Computed properties of PbZnSSe (Amm2)

PbZnSSe was built from PbSnSSe (Amm2; itself made from PbS by substitution) by replacing Sn by Zn.

How was it computed?
The geometry is from rev-vdW-DF2 (VASP, 500 eV cutoff) under symmetry constraints.

Computing times, on virtual CPUs of a shared server
Method | k-points | One run
rev-vdW-DF2 (VASP) | 8×9×9 | 2.4 min on 8 CPUs
One run is the wall time to compute the 4-atom cell from scratch, at fixed geometry with those k-points, plus any analysis of its bands, orbitals and charges, which differs between methods.

The cell's proportions changed by 40% as it relaxed. A machine-learned potential finds that this structure, once disturbed, distorts and gains at least 115 meV per atom. The density of states is a broadened average over interpolated bands, and can be 20% or more from the value at the Fermi level itself. The formation energy's elemental references include the S8 molecule. The Fermi velocity is from interpolated bands, which at times puts it 10 to 20% too low.

What does the calculation predict?
Formation energy (eV/atom): rev-vdW-DF2 gives −0.387
Volume per atom (Å³): rev-vdW-DF2 gives 23.64
Density of states at E_F (states/eV per atom): rev-vdW-DF2 gives 0.28
Mean Fermi velocity (10⁵ m/s): rev-vdW-DF2 gives 3.7

It has no band gap in rev-vdW-DF2, and the states at the Fermi level are mainly Se p and S p. Local-orbital LDA in the program CP2K disagrees on the volume per atom, giving 21.81 Å³.

Where are the atoms?
data_PbZnSSe
_symmetry_space_group_name_H-M 'Amm2'
_symmetry_Int_Tables_number 38
_cell_length_a 3.665
_cell_length_b 3.664
_cell_length_c 14.083
_cell_angle_alpha 90
_cell_angle_beta 90
_cell_angle_gamma 90
loop_
_atom_site_label
_atom_site_fract_x
_atom_site_fract_y
_atom_site_fract_z
S1 0 0 0.3937
Se1 0.5 0 0.6774
Zn1 0.5 0 0.8524
Pb1 0 0 0.0766